Relaxed structures: NbW5Mo6

In NbW5Mo6, every W atom was replaced by Cr, Ni or Ta. Each began in the structure of NbW5Mo6, and the atoms and the lattice relaxed within its symmetry.

NbW5Mo6 (Immm), relaxed in PBEsol:
{"group": "Immm", "cell": {"a": 4.453, "b": 6.301, "c": 13.366}, "sites": [["Mo", "4h", 0, 0.2485, 0.5], ["Mo", "8l", 0, 0.2507, 0.1675], ["Nb", "2a", 0, 0, 0], ["W", "2d", 0, 0.5, 0], ["W", "4i", 0, 0, 0.3338], ["W", "4j", 0, 0.5, 0.3321]]}

NbCr5Mo6 (Immm), relaxed in PBEsol:
{"group": "Immm", "cell": {"a": 4.273, "b": 6.05, "c": 12.816}, "sites": [["Cr", "2d", 0, 0.5, 0], ["Cr", "4i", 0, 0, 0.3334], ["Cr", "4j", 0, 0.5, 0.3298], ["Mo", "4h", 0, 0.2425, 0.5], ["Mo", "8l", 0, 0.2536, 0.1697], ["Nb", "2a", 0, 0, 0]]}

NbNi5Mo6 (Immm), unstable to distortion according to a learned potential, relaxed in PBEsol:
{"group": "Immm", "cell": {"a": 4.422, "b": 5.418, "c": 13.555}, "sites": [["Mo", "4h", 0, 0.2285, 0.5], ["Mo", "8l", 0, 0.2647, 0.1788], ["Nb", "2a", 0, 0, 0], ["Ni", "2d", 0, 0.5, 0], ["Ni", "4i", 0, 0, 0.3357], ["Ni", "4j", 0, 0.5, 0.3506]]}

NbTa5Mo6 (Immm), held on the lattice of NbW5Mo6, relaxed in r2SCAN:
{"group": "Immm", "cell": {"a": 4.479, "b": 6.339, "c": 13.449}, "sites": [["Mo", "4h", 0, 0.2507, 0.5], ["Mo", "8l", 0, 0.2497, 0.1664], ["Nb", "2a", 0, 0, 0], ["Ta", "2d", 0, 0.5, 0], ["Ta", "4i", 0, 0, 0.3335], ["Ta", "4j", 0, 0.5, 0.3325]]}

NbTa5Mo6 (Immm), held on the lattice of NbW5Mo6, relaxed in PBEsol:
{"group": "Immm", "cell": {"a": 4.453, "b": 6.301, "c": 13.366}, "sites": [["Mo", "4h", 0, 0.2507, 0.5], ["Mo", "8l", 0, 0.2497, 0.1664], ["Nb", "2a", 0, 0, 0], ["Ta", "2d", 0, 0.5, 0], ["Ta", "4i", 0, 0, 0.3335], ["Ta", "4j", 0, 0.5, 0.3327]]}
